HgMoIr2 (P4/mmm)

This crystal was derived from MgMoIr2 (P4/mmm) by replacing Mg by Hg.

Method
The geometry is from r2SCAN (our DFT code, 500 eV cutoff) under symmetry constraints. Single-point runs followed with all-electron WC+SOC (FLEUR). Values from PBEsol (our DFT code) and the machine-learned potential PET-MAD-S 1.6 follow a separate relaxation.

Computing times, on virtual CPUs of a shared AMD EPYC server
Method | k-points | One run
r2SCAN (our DFT code) | 13×13×5 | 27 s on 1 CPU
r2SCAN (VASP) | 13×13×5 | not given
PBEsol (our DFT code) | 13×13×5 | 20 s on 1 CPU
WC+SOC (FLEUR) | 13×13×5 | not given
LAK (VASP) | 13×13×5 | not given
TM (VASP) | 13×13×5 | not given
HSE06 (our DFT code) | 11×11×4 | 62 s on 4 CPUs
G0W0@PBEsol (VASP) | 10×10×4 | not given
PET-MAD-S 1.6 | n/a | under 1 s on 1 CPU
PBEsol+DMFT (w2dynamics) | 20×20×8 | not given
One run is the wall time to compute the 4-atom cell from scratch, at fixed geometry with those k-points, plus any analysis of its bands, orbitals and charges, which differs between methods. G0W0@PBEsol (VASP) takes its exchange and screening from every second k-point along each axis. DMFT's k-points and times are for primitive cells, which can have fewer atoms, and one run covers its bands and all the iterations of its loop.

The density of states is a broadened average over interpolated bands, and can be 20% or more from the value at the Fermi level itself.

Properties
Property | r2SCAN | PBEsol | WC+SOC | PET-MAD-S 1.6
Formation energy (eV/atom) | −0.007 | −0.033 | n/a | 0.025
Volume per atom (Å³) | 15.92 | 15.62 | n/a | 15.83
Bulk modulus (GPa) | n/a | 242 | n/a | 220
Density of states at E_F (states/eV per atom) | 0.52 | 0.54 | 0.57 | n/a
Shear modulus (GPa) | n/a | 100 | n/a | 92
Debye temperature from elasticity (K) | n/a | 314 | n/a | 301
Highest phonon at Γ (cm⁻¹) | n/a | 240 | n/a | 225

It has no band gap in r2SCAN, and the states at the Fermi level are mainly Ir d and Mo d. It has none in HSE06 either. Dynamical mean-field theory (PBEsol+DMFT in w2dynamics; U = 3.2 eV and J = 0.53 eV on Mo d) describes the paramagnet at 600 K. Such results depend on U and J. The paramagnet is a Fermi liquid. It has a mass enhancement of 1.0 and no large unscreened d moment.

Stability
At 0 K, PBEsol finds no imaginary vibration at the zone centre, though PET-MAD-S 1.6 finds it unstable, with imaginary vibration in a supercell of 64 atoms (down to 48i cm⁻¹).

Structure
data_HgMoIr2
_symmetry_space_group_name_H-M 'P4/mmm'
_symmetry_Int_Tables_number 123
_cell_length_a 2.842
_cell_length_b 2.842
_cell_length_c 7.882
_cell_angle_alpha 90
_cell_angle_beta 90
_cell_angle_gamma 90
loop_
_atom_site_label
_atom_site_fract_x
_atom_site_fract_y
_atom_site_fract_z
Hg1 0 0 0
Mo1 0 0 0.5
Ir1 0.5 0.5 0.2744